Computed properties of PtPdPb4 (P4/mmm)

This crystal was derived from PtPdSn4 (P4/mmm) by replacing Sn by Pb.

We optimised the atoms and lattice with plane-wave r2SCAN in VASP, keeping the symmetry. For comparison we relaxed it with PBEsol (GPAW) and the machine-learned potential PET-OMat-S.

Computing times, on virtual CPUs of a shared Intel Xeon server
Method | k-points | One run
r2SCAN (VASP) | 9×9×6 | not given
PBEsol (GPAW) | 9×9×6 | 3.9 min on 2 CPUs
TM (VASP) | 9×9×6 | not given
SCAN (VASP) | 9×9×6 | not given
PET-OMat-S | n/a | under 1 s on 1 CPU
PBEsol+DMFT (w2dynamics) | 8×8×6 | not given
One run is the wall time to compute the 6-atom cell from scratch, at fixed geometry with those k-points, plus any analysis of its bands, orbitals and charges, which differs between methods. DMFT's k-points and times are for primitive cells, which can have fewer atoms, and one run covers its bands and all the iterations of its loop.

The density of states is a broadened average over interpolated bands, and can be 20% or more from the value at the Fermi level itself.

data_PtPdPb4
_symmetry_space_group_name_H-M 'P4/mmm'
_symmetry_Int_Tables_number 123
_cell_length_a 4.779
_cell_length_b 4.779
_cell_length_c 6.739
_cell_angle_alpha 90
_cell_angle_beta 90
_cell_angle_gamma 90
loop_
_atom_site_label
_atom_site_fract_x
_atom_site_fract_y
_atom_site_fract_z
Pd1 0 0 0
Pb1 0 0.5 0.2504
Pt1 0.5 0.5 0.5

At 0 K, PET-OMat-S finds no imaginary vibration in a supercell of 48 atoms.

Formation energy (eV/atom): r2SCAN gives −0.220, PBEsol gives −0.174, PET-OMat-S gives −0.161
Volume per atom (Å³): r2SCAN gives 25.65, PBEsol gives 24.86, PET-OMat-S gives 26.61
Bulk modulus (GPa): PET-OMat-S gives 60
Density of states at E_F (states/eV per atom): r2SCAN gives 0.50, PBEsol gives 0.51

It has no band gap in r2SCAN. Dynamical mean-field theory (PBEsol+DMFT in w2dynamics; U = 5.1 eV and J = 0.7 eV on Pd d) describes the paramagnet at 600 K. Such results depend on U and J. The paramagnet is a Fermi liquid. It has a mass enhancement of 1.0 and no large unscreened d moment.